Relaxed structures: Li2Te

A uniaxial stress strained Li2Te along [111]. Positive strain is tensile. The atoms and the rest of the lattice relaxed, so that the only stress is the imposed one.

Li2Te (Fm-3m), -1.2% uniaxial strain along [111], relaxed in PBEsol (Quantum ESPRESSO):
{"group": "R-3m", "cell": {"a": 4.57, "c": 11.034}, "sites": [["Li", "6c", 0, 0, 0.251], ["Te", "3a", 0, 0, 0]]}

Li2Te (Fm-3m), -1.2% uniaxial strain along [111], relaxed in PBE (GPAW):
{"group": "R-3m", "cell": {"a": 4.622, "c": 11.161}, "sites": [["Li", "6c", 0, 0, 0.251], ["Te", "3a", 0, 0, 0]]}

Li2Te (Fm-3m), +1.2% uniaxial strain along [111], relaxed in PBEsol (Quantum ESPRESSO):
{"group": "R-3m", "cell": {"a": 4.549, "c": 11.302}, "sites": [["Li", "6c", 0, 0, 0.2491], ["Te", "3a", 0, 0, 0]]}

Li2Te (Fm-3m), +1.2% uniaxial strain along [111], relaxed in PBE (GPAW):
{"group": "R-3m", "cell": {"a": 4.601, "c": 11.432}, "sites": [["Li", "6c", 0, 0, 0.2492], ["Te", "3a", 0, 0, 0]]}

Li2Te (Fm-3m), +2.4% uniaxial strain along [111], relaxed in PBEsol (Quantum ESPRESSO):
{"group": "R-3m", "cell": {"a": 4.54, "c": 11.436}, "sites": [["Li", "6c", 0, 0, 0.2484], ["Te", "3a", 0, 0, 0]]}

Li2Te (Fm-3m), +2.4% uniaxial strain along [111], relaxed in PBE (GPAW):
{"group": "R-3m", "cell": {"a": 4.592, "c": 11.568}, "sites": [["Li", "6c", 0, 0, 0.2486], ["Te", "3a", 0, 0, 0]]}

Li2Te (Fm-3m), +2.4% uniaxial strain along [111], other dimensions held, relaxed in PBEsol (Quantum ESPRESSO):
{"group": "R-3m", "cell": {"a": 4.559, "c": 11.436}, "sites": [["Li", "6c", 0, 0, 0.2487], ["Te", "3a", 0, 0, 0]]}

Li2Te (Fm-3m), +2.4% uniaxial strain along [111], other dimensions held, relaxed in PBE (GPAW):
{"group": "R-3m", "cell": {"a": 4.612, "c": 11.568}, "sites": [["Li", "6c", 0, 0, 0.2488], ["Te", "3a", 0, 0, 0]]}
